Relaxed structures: InAl4As3Sb2

In InAl4As3Sb2, every Sb atom was replaced by P or Bi. Each began in the structure of InAl4As3Sb2, and the atoms and the lattice relaxed within its symmetry.

InAl4As3Bi2 (Imm2), relaxed in PBEsol (VASP):
{"group": "Imm2", "cell": {"a": 4.263, "b": 4.264, "c": 30.024}, "sites": [["Al", "2a", 0, 0, 0.0116], ["Al", "2a", 0, 0, 0.4014], ["Al", "2a", 0, 0, 0.6004], ["Al", "2a", 0, 0, 0.7912], ["As", "2b", 0, 0.5, 0.0562], ["As", "2b", 0, 0.5, 0.2473], ["As", "2b", 0, 0.5, 0.6437], ["Bi", "2b", 0, 0.5, 0.4565], ["Bi", "2b", 0, 0.5, 0.8463], ["In", "2a", 0, 0, 0.1954]]}

InAl4As3Bi2 (Imm2), held on the lattice of InAl4As3Sb2, relaxed in r2SCAN (VASP):
{"group": "Imm2", "cell": {"a": 4.22, "b": 4.22, "c": 29.768}, "sites": [["Al", "2b", 0, 0.5, 0.0115], ["Al", "2b", 0, 0.5, 0.4014], ["Al", "2b", 0, 0.5, 0.6003], ["Al", "2b", 0, 0.5, 0.7913], ["As", "2a", 0, 0, 0.0561], ["As", "2a", 0, 0, 0.2476], ["As", "2a", 0, 0, 0.6435], ["Bi", "2a", 0, 0, 0.4564], ["Bi", "2a", 0, 0, 0.8464], ["In", "2b", 0, 0.5, 0.1954]]}

InAl4As3Bi2 (Imm2), held on the lattice of InAl4As3Sb2, relaxed in PBEsol (VASP):
{"group": "Imm2", "cell": {"a": 4.217, "b": 4.218, "c": 29.682}, "sites": [["Al", "2b", 0, 0.5, 0.0117], ["Al", "2b", 0, 0.5, 0.4014], ["Al", "2b", 0, 0.5, 0.6004], ["Al", "2b", 0, 0.5, 0.7911], ["As", "2a", 0, 0, 0.0562], ["As", "2a", 0, 0, 0.2473], ["As", "2a", 0, 0, 0.6436], ["Bi", "2a", 0, 0, 0.4565], ["Bi", "2a", 0, 0, 0.8463], ["In", "2b", 0, 0.5, 0.1954]]}
